NbGa (Cmcm)

NbGa was built from TaB (Cmcm) by replacing B by Ga, then replacing Ta by Nb.

How was it computed?
We optimised the atoms and lattice with plane-wave r2SCAN in our DFT code, keeping the symmetry. For comparison we relaxed it with the hybrid HSE06 (our DFT code), PBEsol (our DFT code) and the machine-learned potential MACE-MPA-0.

Computing times, on virtual CPUs of a shared AMD EPYC server
Method | k-points | One run
r2SCAN (our DFT code) | 12×12×10 | 63 s on 1 CPU
r2SCAN (GPAW) | 12×12×10 | not given
PBEsol (our DFT code) | 12×12×10 | 44 s on 1 CPU
r2SCAN+rVV10 (our DFT code) | 12×12×10 | 49 s on 1 CPU
HSE06 (our DFT code) | 10×10×8 | 39 s on 6 CPUs
HSE12 (our DFT code) | 10×10×8 | 47 s on 6 CPUs
MACE-MPA-0 | n/a | under 1 s on 1 CPU
PBEsol+DMFT (w2dynamics) | 10×10×10 | not given
One run is the wall time to compute the 4-atom cell from scratch, at fixed geometry with those k-points, plus any analysis of its bands, orbitals and charges, which differs between methods. DMFT's k-points and times are for primitive cells, which can have fewer atoms, and one run covers its bands and all the iterations of its loop.

The Fermi velocity is from interpolated bands, which at times puts it 10 to 20% too low. HSE06 tends to make a metal's bands too wide and its moments too large, so a GGA is often nearer to measurement. The density of states is a broadened average over interpolated bands, and can be 20% or more from the value at the Fermi level itself.

Where are the atoms?
data_NbGa
_symmetry_space_group_name_H-M 'Cmcm'
_symmetry_Int_Tables_number 63
_cell_length_a 3.544
_cell_length_b 9.926
_cell_length_c 3.746
_cell_angle_alpha 90
_cell_angle_beta 90
_cell_angle_gamma 90
loop_
_atom_site_label
_atom_site_fract_x
_atom_site_fract_y
_atom_site_fract_z
Ga1 0 0.4211 0.25
Nb1 0 0.1554 0.25

What does the calculation predict?
Property | r2SCAN | HSE06 | PBEsol | MACE-MPA-0
Formation energy (eV/atom) | −0.416 | −0.435 | −0.380 | −0.307
Volume per atom (Å³) | 16.47 | 16.39 | 16.17 | 16.34
Bulk modulus (GPa) | n/a | 170 | 171 | 173
Density of states at E_F (states/eV per atom) | 0.25 | 0.19 | 0.26 | n/a
Shear modulus (GPa) | n/a | 75 | 81 | 52
Debye temperature from elasticity (K) | n/a | 394 | 409 | 333
Highest phonon at Γ (cm⁻¹) | 299 | 304 | 304 | 244
Mean Fermi velocity (10⁵ m/s) | 4.6 | 4.9 | 4.5 | n/a

It has no band gap in r2SCAN, and the states at the Fermi level are mainly Nb d. It has none in HSE06 or HSE12 either. Dynamical mean-field theory (PBEsol+DMFT in w2dynamics; U = 3 eV and J = 0.48 eV on Nb d) describes the paramagnet at 600 K. Such results depend on U and J. The paramagnet is a Fermi liquid. It has a mass enhancement of 1.1 and no large unscreened d moment.

What is known of its stability?
At 0 K, r2SCAN finds no imaginary vibration at the zone centre.